Relaxed structures: MnSb

Films of MnSb with (11-20) faces were cut to different thicknesses. Each has the bulk's composition, and bare surfaces. The in-plane lattice was held at the bulk's, and all atoms relaxed.

MnSb (P63/mmc), spin-polarized, relaxed in PBEsol (VASP):
{"group": "P6_3/mmc", "cell": {"a": 3.988, "c": 5.465}, "sites": [["Mn", "2a", 0, 0, 0], ["Sb", "2c", "1/3", "2/3", 0.25]]}

The (11-20) surface of MnSb (P63/mmc), 4.0 Å film, spin-polarized, relaxed in PBEsol (VASP):
8
Lattice="5.465 0 0 0 6.908 0 0 0 14.9942" pbc="T T F"
Sb 4.099 1.727 6.123
Sb 1.366 5.181 6.123
Mn 0 0 7.497
Mn 2.733 0 7.497
Mn 0 3.454 7.497
Mn 2.733 3.454 7.497
Sb 1.366 1.727 8.871
Sb 4.099 5.181 8.871

The (11-20) surface of MnSb (P63/mmc), 6.0 Å film, spin-polarized, relaxed in PBEsol (VASP):
12
Lattice="5.465 0 0 0 6.908 0 0 0 16.9884" pbc="T T F"
Sb 4.099 1.133 6.445
Sb 1.366 5.775 6.445
Mn 0 3.454 6.574
Mn 2.733 3.454 6.574
Mn 0 0 8.494
Mn 2.733 0 8.494
Sb 1.366 2.246 8.494
Sb 4.099 4.662 8.494
Mn 0 3.454 10.414
Mn 2.733 3.454 10.414
Sb 4.099 1.133 10.544
Sb 1.366 5.775 10.544

The (11-20) surface of MnSb (P63/mmc), 8.0 Å film, spin-polarized, relaxed in PBEsol (VASP):
16
Lattice="5.465 0 0 0 6.908 0 0 0 18.9826" pbc="T T F"
Sb 4.099 1.191 6.393
Sb 1.366 5.717 6.393
Mn 0 3.454 6.672
Mn 2.733 3.454 6.672
Mn 0 0 8.346
Mn 2.733 0 8.346
Sb 1.366 2.277 8.609
Sb 4.099 4.631 8.609
Sb 4.099 1.177 10.374
Sb 1.366 5.731 10.374
Mn 0 3.454 10.637
Mn 2.733 3.454 10.637
Mn 0 0 12.311
Mn 2.733 0 12.311
Sb 1.366 2.263 12.589
Sb 4.099 4.645 12.589
